Crystal record: YLuBi2O8 (C2)

YLuBi2O8 was modelled from LuBiO4 (C2/c) by making a 1 + 1 superlattice of Lu and Y (001) planes (on the ordered crystal's own axes).

HSE06: hybrid DFT (our DFT code), gave the structure
r2SCAN: meta-GGA DFT (our DFT code), relaxed for itself
DD-RSH-CAM+SOC: dielectric-dependent hybrid DFT (our DFT code), at the HSE06 geometry
SevenNet-l3i5: machine-learned potential, relaxed for itself

Computing times, on virtual CPUs of a shared AMD EPYC server
Method | k-points | One run
HSE06 (our DFT code) | 5×5×5 | 3.1 min on 2 CPUs
r2SCAN (our DFT code) | 5×5×5 | 1.7 min on 1 CPU
r2SCAN+rVV10 (VASP) | 5×5×5 | not given
HLE17 (VASP) | 5×5×5 | not given
DD-RSH-CAM+SOC (our DFT code) | 3×3×3 | 8.5 min on 2 CPUs
SevenNet-l3i5 | n/a | under 1 s on 1 CPU
One run is the wall time to compute the 12-atom cell from scratch, at fixed geometry with those k-points, plus any analysis of its bands, orbitals and charges, which differs between methods. One run of DD-RSH-CAM+SOC (our DFT code) leaves out the run for its permittivity.

DD-RSH-CAM is a range-separated dielectric-dependent hybrid on PBE, with full exact exchange at short range and a share 1/ε∞ at long range. Its range is here the published mean, and isn't fitted. By the cell's electronic permittivity in r2SCAN, 1/ε∞ is 18.7%.

The crystal is monoclinic (C2). Its primitive cell in extended XYZ format, in Å:
12
Lattice="1.9215 2.9334 3.8544 2.0484 3.127 -3.8564 -2.6477 6.0648 -0.001" pbc="T T T"
O 0.555 5.215 2.6
O 0.774 6.892 -2.58
O 0.372 4.935 -0.675
O 0.97 7.192 0.649
O 0.166 9.788 -0.861
O 1.147 2.353 0.872
O -1.927 6.592 -1.07
O 3.232 5.536 1.053
Y -0.936 5.991 0.963
Lu 2.254 6.136 -0.966
Bi 0.827 9.167 0.962
Bi 0.499 2.956 -0.965

Y has 8 O at 2.27 to 2.49 Å; Lu has 8 O at 2.25 to 2.48 Å; Bi has 6 O at 2.00 to 2.45 Å.

Property | HSE06 | r2SCAN | DD-RSH-CAM+SOC | SevenNet-l3i5
Band gap (eV) | 2.40 | 1.10 | 3.46 | n/a
Formation energy (eV/atom) | −1.999 | −2.193 | n/a | −2.007
Volume per atom (Å³) | 12.89 | 12.95 | n/a | 13.35
Bulk modulus (GPa) | n/a | n/a | n/a | 115
Harmonic-mean electron mass (m_e) | 0.356 | 0.323 | n/a | n/a
Harmonic-mean hole mass (m_e) | 3.61 | 3.13 | n/a | n/a

In HSE06 the gap is indirect.

At 0 K, PBEsol in our DFT code finds no imaginary vibration at the zone centre.